Relaxed structures: CdPbMg2O4

In CdPbMg2O4, every Cd atom was replaced by Cu or Ge. Each began in the structure of CdPbMg2O4, and the atoms and the lattice relaxed within its symmetry.

CuPbMg2O4 (Pmm2), spin-polarized, relaxed in rev-vdW-DF2 (VASP):
{"group": "Pmm2", "cell": {"a": 5.568, "b": 5.621, "c": 3.892}, "sites": [["Cu", "1d", 0.5, 0.5, 0.9285], ["Mg", "1a", 0, 0, 0.8849], ["Mg", "1b", 0, 0.5, 0.0277], ["O", "4i", 0.2483, 0.2542, 0.9632], ["Pb", "1c", 0.5, 0, 0.3062]]}

GePbMg2O4 (Pmm2), unstable to distortion according to a learned potential, relaxed in rev-vdW-DF2 (VASP):
{"group": "Pmm2", "cell": {"a": 5.512, "b": 5.523, "c": 4.433}, "sites": [["Ge", "1d", 0.5, 0.5, 0.7978], ["Mg", "1a", 0, 0, 0.9051], ["Mg", "1b", 0, 0.5, 0.0741], ["O", "4i", 0.2509, 0.2563, 0.9864], ["Pb", "1c", 0.5, 0, 0.2775]]}

CuPbMg2O4 (Pmm2), held on the lattice of CdPbMg2O4, spin-polarized, relaxed in r2SCAN+rVV10 (VASP):
{"group": "Pmm2", "cell": {"a": 5.733, "b": 5.803, "c": 3.843}, "sites": [["Cu", "1d", 0.5, 0.5, 0.0587], ["Mg", "1a", 0, 0, 0.0857], ["Mg", "1c", 0.5, 0, 0.0019], ["O", "4i", 0.2568, 0.2456, 0.0347], ["Pb", "1b", 0, 0.5, 0.715]]}

CuPbMg2O4 (Pmm2), held on the lattice of CdPbMg2O4, spin-polarized, relaxed in rev-vdW-DF2 (VASP):
{"group": "Pmm2", "cell": {"a": 5.786, "b": 5.85, "c": 3.916}, "sites": [["Cu", "1d", 0.5, 0.5, 0.0594], ["Mg", "1a", 0, 0, 0.088], ["Mg", "1c", 0.5, 0, 0.9994], ["O", "4i", 0.2567, 0.2452, 0.0339], ["Pb", "1b", 0, 0.5, 0.7174]]}
